Relaxed structures: Ga3Al2P2As3

Films of Ga3Al2P2As3 with (100) faces were cut to different thicknesses. Each has the bulk's composition, and bare surfaces. Indices refer to the conventional cell of the ordered crystal (Imm2). The in-plane lattice was held at the bulk's, and all atoms relaxed.

The (100) surface of Ga3Al2P2As3 (Imm2), 4.0 Å film, relaxed in PBE (VASP):
20
Lattice="5.6419 0 0 0 19.9514 0 0 0 14.9972" pbc="T T F"
As 1.63 0 6.075
As 1.626 4.059 6.176
As 1.626 15.893 6.176
P 1.631 8.018 6.489
P 1.631 11.933 6.489
Ga 2.632 2.007 7.092
Ga 2.632 17.945 7.092
Al 2.578 6.028 7.297
Al 2.578 13.923 7.297
Ga 2.593 9.976 7.371
Ga 5.414 0 7.626
Al 5.399 3.947 7.7
Al 5.399 16.004 7.7
Ga 5.452 7.969 7.906
Ga 5.452 11.982 7.906
P 4.452 1.957 8.508
P 4.452 17.994 8.508
As 4.447 5.917 8.821
As 4.447 14.035 8.821
As 4.451 9.976 8.922

The (100) surface of Ga3Al2P2As3 (Imm2), 6.0 Å film, relaxed in PBE (VASP):
30
Lattice="5.6419 0 0 0 19.9514 0 0 0 16.9944" pbc="T T F"
As 1.407 0 6.241
As 1.38 4.003 6.248
As 1.38 15.949 6.248
P 1.402 8.011 6.33
P 1.402 11.941 6.33
Ga 2.58 9.976 6.848
Ga 2.664 2.01 6.89
Al 2.563 6.054 6.88
Al 2.563 13.897 6.88
Ga 2.664 17.942 6.89
Ga 0.205 0 8.497
P 4.442 1.987 8.497
Al 0.236 3.934 8.497
As 4.428 5.976 8.497
Ga 0.303 7.977 8.497
As 4.437 9.976 8.497
Ga 0.303 11.974 8.497
As 4.428 13.976 8.497
Al 0.236 16.017 8.497
P 4.442 17.964 8.497
Ga 2.664 2.01 10.105
Al 2.563 6.054 10.114
Ga 2.58 9.976 10.146
Al 2.563 13.897 10.114
Ga 2.664 17.942 10.105
As 1.38 4.003 10.747
P 1.402 8.011 10.664
P 1.402 11.941 10.664
As 1.38 15.949 10.747
As 1.407 0 10.753

The (100) surface of Ga3Al2P2As3 (Imm2), 8.0 Å film, relaxed in PBE (VASP):
40
Lattice="5.6419 0 0 0 19.9514 0 0 0 18.9916" pbc="T T F"
As 1.412 0 6.184
As 1.387 4.018 6.199
As 1.387 15.934 6.199
P 1.39 8.021 6.373
P 1.39 11.931 6.373
Ga 2.593 2.016 6.963
Al 2.504 6.056 6.992
Ga 2.538 9.976 6.989
Al 2.504 13.895 6.992
Ga 2.593 17.936 6.963
Ga 0.092 0 8.316
Al 0.129 3.937 8.338
Al 0.129 16.014 8.338
Ga 0.205 7.98 8.446
Ga 0.205 11.971 8.446
P 4.38 1.987 8.506
P 4.38 17.964 8.506
As 4.362 5.977 8.566
As 4.372 9.976 8.603
As 4.362 13.975 8.566
As 1.551 0 10.389
As 1.541 3.999 10.425
As 1.541 15.952 10.425
Ga 3.026 1.996 10.545
P 1.559 7.988 10.485
P 1.559 11.963 10.485
Ga 3.026 17.956 10.545
Al 2.95 6.038 10.653
Ga 2.912 9.976 10.675
Al 2.95 13.913 10.653
Ga 5.359 0 12.003
Al 5.325 3.919 12
Ga 5.414 7.96 12.029
Ga 5.414 11.991 12.029
Al 5.325 16.032 12
P 4.211 1.955 12.618
P 4.211 17.996 12.618
As 4.208 5.958 12.793
As 4.233 9.976 12.807
As 4.208 13.993 12.793
